Relaxed structures: K2Cu3Ge5O14

One point defect at a time was put into K2Cu3Ge5O14: O vacancy (site 1 of 7); O vacancy (site 6 of 7). The perfect cell has 48 atoms. Its lattice was held, and the atoms relaxed.

K2Cu3Ge5O14 (P-1), spin-polarized, relaxed in r2SCAN+D3(BJ):
{"group": "P-1", "cell": {"a": 6.181, "b": 7.138, "c": 7.796, "alpha": 81.59, "beta": 71.61, "gamma": 80.16}, "sites": [["Cu", "1a", 0, 0, 0], ["Cu", "2i", 0.3415, 0.0242, 0.6717], ["Ge", "1d", 0.5, 0, 0], ["Ge", "2i", 0.1742, 0.7302, 0.3037], ["Ge", "2i", 0.2104, 0.263, 0.3133], ["K", "2i", 0.2706, 0.5132, 0.8401], ["O", "2i", 0.0571, 0.1841, 0.7805], ["O", "2i", 0.0812, 0.7197, 0.5455], ["O", "2i", 0.2281, 0.173, 0.1135], ["O", "2i", 0.2685, 0.4988, 0.2315], ["O", "2i", 0.3161, 0.8898, 0.9073], ["O", "2i", 0.3991, 0.1637, 0.4364], ["O", "2i", 0.4295, 0.8295, 0.2203]]}

K2Cu3Ge5O14 (P-1), spin-polarized, relaxed in HSE06:
{"group": "P-1", "cell": {"a": 6.296, "b": 7.231, "c": 7.92, "alpha": 80.65, "beta": 70.65, "gamma": 79.11}, "sites": [["Cu", "1a", 0, 0, 0], ["Cu", "2i", 0.346, 0.033, 0.6731], ["Ge", "1d", 0.5, 0, 0], ["Ge", "2i", 0.1732, 0.7289, 0.3036], ["Ge", "2i", 0.2112, 0.2629, 0.3145], ["K", "2i", 0.2769, 0.5165, 0.8437], ["O", "2i", 0.0517, 0.1819, 0.7809], ["O", "2i", 0.0763, 0.7198, 0.5426], ["O", "2i", 0.2334, 0.1772, 0.1165], ["O", "2i", 0.2683, 0.4974, 0.2385], ["O", "2i", 0.3173, 0.9024, 0.9082], ["O", "2i", 0.3962, 0.156, 0.4335], ["O", "2i", 0.4247, 0.826, 0.2179]]}

A neutral O vacancy (site 1 of 7) in K2Cu3Ge5O14 (P-1), 48-atom cell, spin-polarized, relaxed in PBEsol (doubtful):
47
Lattice="-3.6745 0.7825 7.3688 4.9251 -7.0638 0.0006 7.6133 7.0975 0.0293" pbc="T T T"
Ge 3.137 0.08 0.021
O 10.865 0.879 0.627
O 4.701 0.744 0.838
O 8.168 1.378 0.801
O 2.028 1.433 0.877
K 4.278 -3.465 1.195
K 5.678 3.649 1.21
O 6.235 -1.221 1.616
O 2.96 -1.03 1.603
O 9.257 -0.979 1.578
O 9.157 3.768 1.635
O 7.519 6.017 1.567
O 3.197 3.69 2.018
Ge 1.436 -1.648 2.188
Ge 7.804 -1.641 2.293
Ge 8.706 2.162 2.27
Cu 11.142 0.146 2.379
Ge 2.548 2.085 2.415
Cu 4.873 -0.198 2.567
O 10.095 1.591 3.177
O 3.799 1.244 3.337
O 7.283 2.432 3.325
O 1.176 2.276 3.533
O 1.45 -1.596 3.978
O 7.894 -1.271 4.036
O -1.282 -0.582 4.129
O 4.972 -1.301 4.17
Cu 2.555 -6.247 4.911
Ge 0.037 -1.284 5.041
Ge 6.439 -1.487 5.073
Cu 3.597 0.966 5.127
Ge 7.272 2.518 5.113
Ge 1.464 2.208 5.346
O 7.103 4.215 5.635
O 1.234 -5.068 5.716
O 5.758 1.843 5.691
K 3.329 -2.76 5.802
O 1.799 3.932 5.806
O -0.224 1.954 5.863
K 4.579 4.519 6.251
O 6.734 -0.563 6.538
O 0.573 -0.539 6.527
O -2.085 0.112 6.656
O 4.052 0.051 6.663
Cu 1.21 -6.196 7.322
Ge 5.656 0.814 7.32
Cu 2.519 0.81 7.378

A neutral O vacancy (site 1 of 7) in K2Cu3Ge5O14 (P-1), 48-atom cell, spin-polarized, relaxed in r2SCAN+D3(BJ):
47
Lattice="-3.6814 0.7759 7.3768 4.917 -7.0629 -0.0018 7.4436 6.9869 -0.0568" pbc="T T T"
O 10.727 0.832 0.585
O 4.638 0.753 0.719
O 8.022 1.264 0.744
O 1.964 1.368 0.813
K 5.565 3.552 1.144
K 4.247 -3.508 1.199
O 7.382 5.943 1.534
O 6.134 -1.28 1.609
O 2.946 -1.049 1.583
O 9.138 -1.039 1.551
O 8.926 3.656 1.59
O 3.042 3.649 1.873
Ge 1.447 -1.652 2.209
Ge 7.694 -1.712 2.247
Ge 8.53 2.05 2.215
Cu 11.017 0.087 2.336
Ge 2.433 2.057 2.34
Cu 4.835 -0.105 2.451
O 9.906 1.495 3.119
O 3.727 1.301 3.237
O 7.101 2.248 3.264
O 1.049 2.279 3.411
O 1.471 -1.591 3.991
O 7.742 -1.413 3.997
O -1.254 -0.608 4.14
O 4.86 -0.998 4.197
Cu 2.553 -6.277 4.927
Ge 0.052 -1.314 5.041
Cu 3.743 0.616 4.965
Ge 7.103 2.389 5.04
Ge 6.303 -1.475 5.057
Ge 1.321 2.162 5.243
O 6.939 4.081 5.513
O 1.211 -5.1 5.719
O 5.605 1.739 5.664
O 1.385 3.942 5.72
O -0.362 1.826 5.776
K 3.294 -2.876 5.987
K 4.4 4.373 6.175
O 0.556 -0.594 6.54
O 6.686 -0.582 6.506
O 3.994 -0.095 6.649
O -2.122 0.015 6.661
Cu 1.206 -6.213 7.345
Cu 2.452 0.69 7.325
Ge 5.55 0.733 7.309
Ge -0.591 0.805 7.349

A neutral O vacancy (site 6 of 7) in K2Cu3Ge5O14 (P-1), 48-atom cell, spin-polarized, relaxed in PBEsol (doubtful):
47
Lattice="-3.6745 0.7825 7.3688 4.9251 -7.0638 0.0006 7.6133 7.0975 0.0293" pbc="T T T"
Ge 3.143 0.07 0.031
Cu 6.282 -0.173 0.081
O 10.867 0.858 0.69
O 4.762 0.733 0.764
O 8.166 1.273 0.892
O 2.203 1.46 0.975
K 5.771 3.627 1.111
K 4.299 -3.543 1.292
O 6.349 -1.665 1.404
O 9.304 -1.133 1.541
O 2.979 -1.058 1.616
O 9.15 3.723 1.64
O 7.52 5.984 1.595
Ge 7.859 -1.848 2.249
Ge 1.447 -1.688 2.186
Ge 8.717 2.126 2.314
Cu 11.13 0.096 2.425
Cu 4.659 0.213 2.519
O 3.525 3.523 2.475
Ge 2.797 1.877 2.606
O 10.107 1.557 3.22
O 1.166 2.218 3.376
O 7.308 2.431 3.38
O 7.754 -1.246 3.945
O 1.468 -1.593 3.978
O 4.863 -0.66 4.12
O -1.316 -0.641 4.168
Cu 3.812 0.763 4.841
Cu 2.574 -6.249 4.963
Ge 0.059 -1.283 5.046
Ge 6.319 -1.194 4.987
Ge 1.103 2.485 5.13
Ge 7.316 2.534 5.169
O 5.932 -2.845 5.549
O 5.787 1.887 5.732
O 7.16 4.229 5.7
O 1.267 -5.056 5.785
O -0.412 1.947 5.818
O 2.636 1.881 5.78
K 4.542 4.407 6.02
K 3.245 -2.695 6.252
O 0.603 -0.47 6.493
O 6.866 -0.463 6.472
O 4.181 -0.022 6.608
O -2.088 0.092 6.709
Ge 5.677 0.796 7.355
Cu 8.815 0.868 7.388

A neutral O vacancy (site 6 of 7) in K2Cu3Ge5O14 (P-1), 48-atom cell, spin-polarized, relaxed in r2SCAN+D3(BJ):
47
Lattice="-3.6814 0.7759 7.3768 4.917 -7.0629 -0.0018 7.4436 6.9869 -0.0568" pbc="T T T"
Ge 3.08 0.044 0.009
O 10.725 0.797 0.61
O 4.665 0.732 0.726
O 8.035 1.231 0.781
O 2.051 1.338 0.946
K 5.597 3.54 1.042
K 4.278 -3.631 1.258
O 6.195 -1.414 1.52
O 9.148 -1.126 1.508
O 7.401 5.902 1.548
O 2.998 -1.101 1.601
O 8.977 3.627 1.608
O 3.216 3.515 2.142
Ge 7.735 -1.837 2.241
Ge 1.473 -1.681 2.217
Ge 8.547 2.03 2.237
Cu 4.819 -0.18 2.341
Cu 6.076 7.082 2.348
Ge 2.636 1.837 2.571
O 9.904 1.436 3.142
O 0.995 2.287 3.332
O 7.132 2.286 3.293
O 1.486 -1.577 3.996
O 7.683 -1.41 3.977
O 4.85 -0.737 4.092
O -1.282 -0.663 4.158
Cu 3.742 0.705 4.746
Cu 2.543 -6.316 4.955
Ge 0.067 -1.3 5.049
Ge 6.239 -1.309 5
Ge 0.986 2.449 5.084
Ge 7.153 2.413 5.072
O 5.83 -2.917 5.596
O 7.033 4.097 5.593
O 5.643 1.783 5.659
O 2.525 1.872 5.689
O 1.247 -5.103 5.759
O -0.493 1.88 5.803
K 4.407 4.274 6.106
K 3.146 -2.787 6.261
O 0.573 -0.496 6.496
O 6.743 -0.535 6.462
O 4.069 -0.105 6.549
O -2.112 -0.001 6.703
Cu 2.511 0.662 7.309
Ge 5.54 0.729 7.293
Cu 1.21 -6.236 7.373

A neutral O vacancy (site 6 of 7) in K2Cu3Ge5O14 (P-1), 48-atom cell, spin-polarized, relaxed in HSE06:
47
Lattice="-3.6911 0.7854 7.4218 4.9478 -7.0891 0.0008 7.6443 7.1201 0.0281" pbc="T T T"
Ge 3.134 0.07 0.026
O 10.927 0.797 0.693
O 4.721 0.71 0.751
O 8.266 1.367 0.87
O 2.134 1.382 0.981
K 5.678 3.619 1.095
K 4.308 -3.673 1.31
O 6.331 -1.315 1.559
O 3.022 -1.078 1.639
O 9.275 -1.061 1.57
O 7.64 6.019 1.642
O 9.249 3.746 1.78
O 3.252 3.6 2.113
Ge 7.855 -1.774 2.286
Ge 1.505 -1.68 2.253
Ge 8.767 2.137 2.342
Cu 4.876 -0.202 2.364
Cu 6.236 7.136 2.438
Ge 2.715 1.911 2.597
O 10.099 1.478 3.23
O 1.088 2.351 3.391
O 7.363 2.394 3.407
O 1.502 -1.537 4.024
O 7.781 -1.401 4.03
O -1.241 -0.627 4.206
O 5.003 -0.59 4.166
Cu 3.872 0.819 4.858
Cu 2.614 -6.294 4.997
Ge 0.095 -1.29 5.09
Ge 6.354 -1.25 5.067
Ge 1.059 2.518 5.14
Ge 7.367 2.528 5.184
O 5.892 -2.862 5.613
O 7.257 4.223 5.67
O 1.237 -5.158 5.796
O 2.584 1.937 5.769
O 5.86 1.911 5.788
O -0.409 1.932 5.866
K 4.651 4.402 6.267
K 3.289 -2.757 6.438
O 0.581 -0.495 6.546
O 6.854 -0.492 6.537
O 4.214 0.061 6.65
O -2.074 0.079 6.757
Cu 2.612 0.746 7.395
Ge 5.711 0.826 7.401
Cu 8.877 0.841 7.447
